Relaxed structures: Zn3HgSe2Te2

In Zn3HgSe2Te2, a fraction x of the Zn atoms was replaced by Mg. Every composition used one cell of 8 atoms with 3 of these sites, and the atoms and the lattice relaxed.

Zn3HgSe2Te2 (Amm2), relaxed in PBEsol (VASP):
{"group": "Amm2", "cell": {"a": 4.236, "b": 8.447, "c": 11.932}, "sites": [["Hg", "2a", 0, 0, 0.0066], ["Se", "2b", 0.5, 0, 0.1384], ["Se", "2b", 0.5, 0, 0.6244], ["Te", "4d", 0, 0.2391, 0.369], ["Zn", "2a", 0, 0, 0.5097], ["Zn", "4e", 0.5, 0.2469, 0.7414]]}

Zn3HgSe2Te2 (Amm2), relaxed in B1WC (VASP):
{"group": "Amm2", "cell": {"a": 4.226, "b": 8.421, "c": 11.896}, "sites": [["Hg", "2a", 0, 0, 0.0064], ["Se", "2b", 0.5, 0, 0.1377], ["Se", "2b", 0.5, 0, 0.6246], ["Te", "4d", 0, 0.2393, 0.3692], ["Zn", "2a", 0, 0, 0.5101], ["Zn", "4e", 0.5, 0.2473, 0.7414]]}

MgZn2HgSe2Te2 (Pm), relaxed in r2SCAN (GPAW):
{"group": "Pm", "cell": {"a": 7.396, "b": 4.302, "c": 7.482, "beta": 108.76}, "sites": [["Hg", "1a", 0.006, 0, 0.9958], ["Mg", "1b", 0.4889, 0.5, 0.0175], ["Se", "1b", 0.1265, 0.5, 0.8517], ["Se", "1b", 0.6311, 0.5, 0.3864], ["Te", "1a", 0.1322, 0, 0.3888], ["Te", "1a", 0.6115, 0, 0.8613], ["Zn", "1a", 0.5126, 0, 0.494], ["Zn", "1b", 0.9913, 0.5, 0.5047]]}

MgZn2HgSe2Te2 (Pm), relaxed in B1WC (VASP):
{"group": "Pm", "cell": {"a": 7.324, "b": 4.266, "c": 7.416, "beta": 108.6}, "sites": [["Hg", "1a", 0.0055, 0, 0.9934], ["Mg", "1b", 0.4885, 0.5, 0.0198], ["Se", "1b", 0.1253, 0.5, 0.8524], ["Se", "1b", 0.6321, 0.5, 0.3882], ["Te", "1a", 0.1322, 0, 0.3861], ["Te", "1a", 0.6113, 0, 0.8622], ["Zn", "1a", 0.513, 0, 0.4937], ["Zn", "1b", 0.9921, 0.5, 0.504]]}

MgZn2HgSe2Te2 (Pm), relaxed in HSE06 (VASP):
{"group": "Pm", "cell": {"a": 7.434, "b": 4.314, "c": 7.502, "beta": 109.05}, "sites": [["Hg", "1a", 0.0051, 0, 0.9944], ["Mg", "1b", 0.4891, 0.5, 0.0165], ["Se", "1b", 0.1265, 0.5, 0.8559], ["Se", "1b", 0.6307, 0.5, 0.3849], ["Te", "1a", 0.1316, 0, 0.3872], ["Te", "1a", 0.6121, 0, 0.8627], ["Zn", "1a", 0.5126, 0, 0.4926], ["Zn", "1b", 0.9922, 0.5, 0.5058]]}

Mg2ZnHgSe2Te2 (Amm2), relaxed in B1WC (VASP):
{"group": "Amm2", "cell": {"a": 4.313, "b": 8.734, "c": 12.143}, "sites": [["Hg", "2a", 0, 0, 0.0056], ["Mg", "4e", 0.5, 0.2467, 0.7379], ["Se", "2b", 0.5, 0, 0.1337], ["Se", "2b", 0.5, 0, 0.6187], ["Te", "4d", 0, 0.2385, 0.3785], ["Zn", "2a", 0, 0, 0.5091]]}

Mg2ZnHgSe2Te2 (Amm2), relaxed in HSE06 (VASP):
{"group": "Amm2", "cell": {"a": 4.358, "b": 8.789, "c": 12.294}, "sites": [["Hg", "2a", 0, 0, 0.005], ["Mg", "4e", 0.5, 0.2479, 0.7384], ["Se", "2b", 0.5, 0, 0.1332], ["Se", "2b", 0.5, 0, 0.6205], ["Te", "4d", 0, 0.2387, 0.3774], ["Zn", "2a", 0, 0, 0.5095]]}

Mg3HgSe2Te2 (Amm2), relaxed in PBEsol (VASP):
{"group": "Amm2", "cell": {"a": 4.42, "b": 8.809, "c": 12.362}, "sites": [["Hg", "2a", 0, 0, 0.0035], ["Mg", "2a", 0, 0, 0.5158], ["Mg", "4e", 0.5, 0.2497, 0.2389], ["Se", "2b", 0.5, 0, 0.129], ["Se", "2b", 0.5, 0, 0.6273], ["Te", "4d", 0, 0.2419, 0.3733]]}

Mg3HgSe2Te2 (Amm2), relaxed in B1WC (VASP):
{"group": "Amm2", "cell": {"a": 4.403, "b": 8.777, "c": 12.296}, "sites": [["Hg", "2a", 0, 0, 0.0034], ["Mg", "2a", 0, 0, 0.5159], ["Mg", "4e", 0.5, 0.2495, 0.2388], ["Se", "2b", 0.5, 0, 0.1289], ["Se", "2b", 0.5, 0, 0.6274], ["Te", "4d", 0, 0.242, 0.3734]]}
